BaVSe2H (P4/mmm)

This crystal was modelled from SrVO2H (P4/mmm) by replacing Sr by Ba, then replacing O by Se.

How was it computed?
The geometry is from r2SCAN (VASP, 520 eV cutoff) under symmetry constraints. Single-point runs followed with AM05 (VASP) and N12 (VASP). Values from PBEsol (GPAW) follow a separate relaxation.

Computing times, on virtual CPUs of a shared Intel Xeon server
Method | k-points | One run
r2SCAN (VASP) | 8×8×8 | not given
PBEsol (GPAW) | 8×8×8 | 4.8 min on 8 CPUs
AM05 (VASP) | 8×8×8 | not given
N12 (VASP) | 8×8×8 | not given
LAK (VASP) | 8×8×8 | not given
HSE06 (VASP) | 5×5×5 | not given
PBEsol+DMFT (w2dynamics) | 10×8×8 | not given
One run is the wall time to compute the 10-atom cell from scratch, at fixed geometry with those k-points, plus any analysis of its bands, orbitals and charges, which differs between methods. DMFT's k-points and times are for primitive cells, which can have fewer atoms, and one run covers its bands and all the iterations of its loop.

The cell's proportions changed by 23% as it relaxed. A machine-learned potential finds that this structure, once disturbed, distorts and gains at least 20 meV per atom. r2SCAN tends to overstate a metal's moments. N12 is a nonseparable gradient functional of the Minnesota family, fitted to molecules and solids. The density of states is a broadened average over interpolated bands, and can be 20% or more from the value at the Fermi level itself. Bulk BaVSe2H was computed with one antiparallel order, which can lower its symmetry. At its relaxed geometry under PBEsol, the parallel order ends about 35 meV per magnetic atom lower, so the moment, gap and stability given are not the ground state's.

Where are the atoms?
The crystal is tetragonal (P4/mmm). Its 10-atom cell in extended XYZ format, in Å:
10
Lattice="-5.1119 0 -4.0972 0 -5.1119 4.0972 -5.1119 0 4.0972" pbc="T T T"
H -7.668 -2.556 4.097
H -7.668 -2.556 0
Se -5.112 -2.556 2.049
Se -7.668 0 2.049
Se -10.224 -2.556 2.049
Se -7.668 -5.112 2.049
V -2.556 -2.556 2.049
V -7.668 -2.556 2.049
Ba 0 0 0
Ba -5.112 0 0

What does the calculation predict?
Formation energy (eV/atom): r2SCAN gives −1.165, PBEsol gives −0.906
Volume per atom (Å³): r2SCAN gives 21.41, PBEsol gives 20.29
Density of states within 0.4 eV of E_F (states/eV per atom): r2SCAN gives 0.45, PBEsol gives 0.70, AM05 gives 0.74, N12 gives 0.72

It has no band gap in r2SCAN, and the states at the Fermi level are mainly V d. Dynamical mean-field theory (PBEsol+DMFT in w2dynamics; U = 5.8 eV and J = 0.64 eV on V d; a static U of 3 eV on Se p) describes the paramagnet at 600 K. Such results depend on U and J, and some true Mott insulators stay metals. The paramagnet is a metal whose carriers scatter strongly off the large moments of V, so no mass enhancement is given. It has unscreened d moments of up to 2.1 μB.